Relaxed structures: Al3PAs2

In Al3PAs2, every Al atom was replaced by Ga or In. Each began in the structure of Al3PAs2, and the atoms and the lattice relaxed within its symmetry.

Al3PAs2 (Cmc21), relaxed in r2SCAN:
{"group": "Cmc2_1", "cell": {"a": 11.874, "b": 6.855, "c": 6.508}, "sites": [["Al", "4a", 0, 0.3411, 0.0084], ["Al", "8b", 0.1627, 0.1708, 0.497], ["As", "8b", 0.1654, 0.1678, 0.8751], ["P", "4a", 0, 0.3361, 0.3756]]}

Al3PAs2 (Cmc21), relaxed in r2SCAN+SOC:
{"group": "Cmc2_1", "cell": {"a": 11.874, "b": 6.855, "c": 6.508}, "sites": [["Al", "4a", 0, 0.3411, 0.0083], ["Al", "8b", 0.1627, 0.1708, 0.497], ["As", "8b", 0.1654, 0.1678, 0.8751], ["P", "4a", 0, 0.3361, 0.3756]]}

Ga3PAs2 (Cmc21), relaxed in r2SCAN:
{"group": "Cmc2_1", "cell": {"a": 11.825, "b": 6.827, "c": 6.5}, "sites": [["As", "8b", 0.1653, 0.1678, 0.1253], ["Ga", "4a", 0, 0.3417, 0.9907], ["Ga", "8b", 0.1623, 0.1713, 0.503], ["P", "4a", 0, 0.3364, 0.6246]]}

Ga3PAs2 (Cmc21), relaxed in PBEsol:
{"group": "Cmc2_1", "cell": {"a": 11.803, "b": 6.815, "c": 6.485}, "sites": [["As", "8b", 0.1653, 0.1678, 0.1252], ["Ga", "4a", 0, 0.342, 0.9904], ["Ga", "8b", 0.1622, 0.1716, 0.5033], ["P", "4a", 0, 0.3366, 0.6246]]}

Ga3PAs2 (Cmc21), relaxed in r2SCAN+SOC:
{"group": "Cmc2_1", "cell": {"a": 11.824, "b": 6.827, "c": 6.499}, "sites": [["As", "8b", 0.1653, 0.1678, 0.1253], ["Ga", "4a", 0, 0.3418, 0.9907], ["Ga", "8b", 0.1623, 0.1713, 0.503], ["P", "4a", 0, 0.3364, 0.6247]]}

In3PAs2 (Cmc21), relaxed in r2SCAN+SOC:
{"group": "Cmc2_1", "cell": {"a": 12.782, "b": 7.379, "c": 6.999}, "sites": [["As", "8b", 0.1654, 0.1677, 0.8751], ["In", "4a", 0, 0.3406, 0.0082], ["In", "8b", 0.1629, 0.1707, 0.497], ["P", "4a", 0, 0.3361, 0.3755]]}

Ga3PAs2 (Cmc21), held on the lattice of Al3PAs2, relaxed in r2SCAN:
{"group": "Cmc2_1", "cell": {"a": 11.874, "b": 6.855, "c": 6.508}, "sites": [["As", "8b", 0.1654, 0.1678, 0.8749], ["Ga", "4a", 0, 0.3418, 0.009], ["Ga", "8b", 0.1623, 0.1713, 0.4968], ["P", "4a", 0, 0.3363, 0.3755]]}

Ga3PAs2 (Cmc21), held on the lattice of Al3PAs2, relaxed in PBEsol:
{"group": "Cmc2_1", "cell": {"a": 11.864, "b": 6.85, "c": 6.497}, "sites": [["As", "8b", 0.1653, 0.1677, 0.125], ["Ga", "4a", 0, 0.342, 0.9907], ["Ga", "8b", 0.1622, 0.1716, 0.5035], ["P", "4a", 0, 0.3366, 0.6244]]}

Ga3PAs2 (Cmc21), held on the lattice of Al3PAs2, relaxed in r2SCAN+SOC:
{"group": "Cmc2_1", "cell": {"a": 11.874, "b": 6.855, "c": 6.508}, "sites": [["As", "8b", 0.1654, 0.1678, 0.8749], ["Ga", "4a", 0, 0.3418, 0.009], ["Ga", "8b", 0.1623, 0.1713, 0.4968], ["P", "4a", 0, 0.3363, 0.3755]]}
